Relaxed structures: La2Ni

In La2Ni, every Ni atom was replaced by Cu or Pt. Each began in the structure of La2Ni, and the atoms and the lattice relaxed within its symmetry.

La2Ni (I4/mcm), relaxed in PBEsol (our DFT code):
{"group": "I4/mcm", "cell": {"a": 6.946, "c": 6.289}, "sites": [["La", "8h", 0.1825, 0.3175, 0.5], ["Ni", "4a", 0, 0, 0.25]]}

La2Ni (I4/mcm), relaxed in LDA (VASP):
{"group": "I4/mcm", "cell": {"a": 6.861, "c": 6.196}, "sites": [["La", "8h", 0.1817, 0.3183, 0.5], ["Ni", "4a", 0, 0, 0.25]]}

La2Ni (I4/mcm), relaxed in MS0 (VASP):
{"group": "I4/mcm", "cell": {"a": 6.99, "c": 6.445}, "sites": [["La", "8h", 0.1877, 0.3123, 0.5], ["Ni", "4a", 0, 0, 0.25]]}

La2Ni (I4/mcm), relaxed in r2SCAN+rVV10 (our DFT code):
{"group": "I4/mcm", "cell": {"a": 7.006, "c": 6.452}, "sites": [["La", "8h", 0.1875, 0.3125, 0.5], ["Ni", "4a", 0, 0, 0.25]]}

La2Ni (I4/mcm), relaxed in HSE06 (our DFT code):
{"group": "I4/mcm", "cell": {"a": 7.07, "c": 6.531}, "sites": [["La", "8h", 0.186, 0.314, 0.5], ["Ni", "4a", 0, 0, 0.25]]}

La2Ni (I4/mcm), relaxed in HSEsol (our DFT code):
{"group": "I4/mcm", "cell": {"a": 6.975, "c": 6.408}, "sites": [["La", "8h", 0.1853, 0.3147, 0.5], ["Ni", "4a", 0, 0, 0.25]]}

La2Ni (I4/mcm), relaxed in vdW-DF-cx (SIESTA):
{"group": "I4/mcm", "cell": {"a": 6.997, "c": 6.218}, "sites": [["La", "8h", 0.1781, 0.3219, 0.5], ["Ni", "4a", 0, 0, 0.25]]}

La2Cu (I4/mcm), relaxed in PBEsol (our DFT code):
{"group": "I4/mcm", "cell": {"a": 7.217, "c": 6.111}, "sites": [["Cu", "4a", 0, 0, 0.25], ["La", "8h", 0.1698, 0.3302, 0.5]]}

La2Cu (I4/mcm), relaxed in LDA (VASP) (doubtful: it relaxed to a cell whose proportions differ from the given one's by over 8%):
{"group": "I4/mcm", "cell": {"a": 7.177, "c": 5.892}, "sites": [["Cu", "4a", 0, 0, 0.25], ["La", "8h", 0.1666, 0.3334, 0.5]]}

La2Cu (I4/mcm), relaxed in MS0 (VASP):
{"group": "I4/mcm", "cell": {"a": 7.198, "c": 6.469}, "sites": [["Cu", "4a", 0, 0, 0.25], ["La", "8h", 0.1761, 0.3239, 0.5]]}

La2Cu (I4/mcm), relaxed in r2SCAN+rVV10 (our DFT code):
{"group": "I4/mcm", "cell": {"a": 7.227, "c": 6.436}, "sites": [["Cu", "4a", 0, 0, 0.25], ["La", "8h", 0.1751, 0.3249, 0.5]]}

La2Cu (I4/mcm), relaxed in HSE06 (our DFT code):
{"group": "I4/mcm", "cell": {"a": 7.302, "c": 6.653}, "sites": [["Cu", "4a", 0, 0, 0.25], ["La", "8h", 0.1754, 0.3246, 0.5]]}

La2Cu (I4/mcm), relaxed in HSEsol (our DFT code):
{"group": "I4/mcm", "cell": {"a": 7.256, "c": 6.383}, "sites": [["Cu", "4a", 0, 0, 0.25], ["La", "8h", 0.1746, 0.3254, 0.5]]}

La2Cu (I4/mcm), relaxed in vdW-DF-cx (SIESTA) (doubtful: it relaxed to a cell whose proportions differ from the given one's by over 8%):
{"group": "I4/mcm", "cell": {"a": 7.287, "c": 6.0}, "sites": [["Cu", "4a", 0, 0, 0.25], ["La", "8h", 0.1671, 0.3329, 0.5]]}

La2Pt (I4/mcm), relaxed in PBEsol (our DFT code):
{"group": "I4/mcm", "cell": {"a": 7.111, "c": 6.622}, "sites": [["La", "8h", 0.182, 0.318, 0.5], ["Pt", "4a", 0, 0, 0.25]]}

La2Pt (I4/mcm), relaxed in LDA (VASP):
{"group": "I4/mcm", "cell": {"a": 7.056, "c": 6.523}, "sites": [["La", "8h", 0.1803, 0.3197, 0.5], ["Pt", "4a", 0, 0, 0.25]]}

La2Pt (I4/mcm), relaxed in MS0 (VASP):
{"group": "I4/mcm", "cell": {"a": 7.139, "c": 6.797}, "sites": [["La", "8h", 0.189, 0.311, 0.5], ["Pt", "4a", 0, 0, 0.25]]}

La2Pt (I4/mcm), relaxed in r2SCAN+rVV10 (our DFT code):
{"group": "I4/mcm", "cell": {"a": 7.144, "c": 6.827}, "sites": [["La", "8h", 0.1872, 0.3128, 0.5], ["Pt", "4a", 0, 0, 0.25]]}

La2Pt (I4/mcm), relaxed in HSE06 (our DFT code):
{"group": "I4/mcm", "cell": {"a": 7.217, "c": 6.844}, "sites": [["La", "8h", 0.1882, 0.3118, 0.5], ["Pt", "4a", 0, 0, 0.25]]}

La2Pt (I4/mcm), relaxed in HSEsol (our DFT code):
{"group": "I4/mcm", "cell": {"a": 7.147, "c": 6.729}, "sites": [["La", "8h", 0.1869, 0.3131, 0.5], ["Pt", "4a", 0, 0, 0.25]]}

La2Pt (I4/mcm), relaxed in vdW-DF-cx (SIESTA):
{"group": "I4/mcm", "cell": {"a": 7.161, "c": 6.555}, "sites": [["La", "8h", 0.1781, 0.3219, 0.5], ["Pt", "4a", 0, 0, 0.25]]}

La2Pt (I4/mcm), held on the lattice of La2Ni, relaxed in r2SCAN (our DFT code):
{"group": "I4/mcm", "cell": {"a": 7.045, "c": 6.53}, "sites": [["La", "8h", 0.1799, 0.3201, 0.5], ["Pt", "4a", 0, 0, 0.25]]}

La2Pt (I4/mcm), held on the lattice of La2Ni, relaxed in PBEsol (our DFT code):
{"group": "I4/mcm", "cell": {"a": 6.946, "c": 6.289}, "sites": [["La", "8h", 0.1733, 0.3267, 0.5], ["Pt", "4a", 0, 0, 0.25]]}

La2Pt (I4/mcm), held on the lattice of La2Ni, relaxed in LDA (VASP):
{"group": "I4/mcm", "cell": {"a": 6.861, "c": 6.195}, "sites": [["La", "8h", 0.1691, 0.3309, 0.5], ["Pt", "4a", 0, 0, 0.25]]}

La2Pt (I4/mcm), held on the lattice of La2Ni, relaxed in MS0 (VASP):
{"group": "I4/mcm", "cell": {"a": 6.989, "c": 6.446}, "sites": [["La", "8h", 0.1803, 0.3197, 0.5], ["Pt", "4a", 0, 0, 0.25]]}

La2Pt (I4/mcm), held on the lattice of La2Ni, relaxed in r2SCAN+rVV10 (our DFT code):
{"group": "I4/mcm", "cell": {"a": 7.005, "c": 6.454}, "sites": [["La", "8h", 0.1778, 0.3222, 0.5], ["Pt", "4a", 0, 0, 0.25]]}

La2Pt (I4/mcm), held on the lattice of La2Ni, relaxed in HSE06 (our DFT code):
{"group": "I4/mcm", "cell": {"a": 7.071, "c": 6.531}, "sites": [["La", "8h", 0.1814, 0.3186, 0.5], ["Pt", "4a", 0, 0, 0.25]]}

La2Pt (I4/mcm), held on the lattice of La2Ni, relaxed in HSEsol (our DFT code):
{"group": "I4/mcm", "cell": {"a": 6.976, "c": 6.408}, "sites": [["La", "8h", 0.1792, 0.3208, 0.5], ["Pt", "4a", 0, 0, 0.25]]}

La2Pt (I4/mcm), held on the lattice of La2Ni, relaxed in vdW-DF-cx (SIESTA):
{"group": "I4/mcm", "cell": {"a": 6.997, "c": 6.219}, "sites": [["La", "8h", 0.1691, 0.3309, 0.5], ["Pt", "4a", 0, 0, 0.25]]}
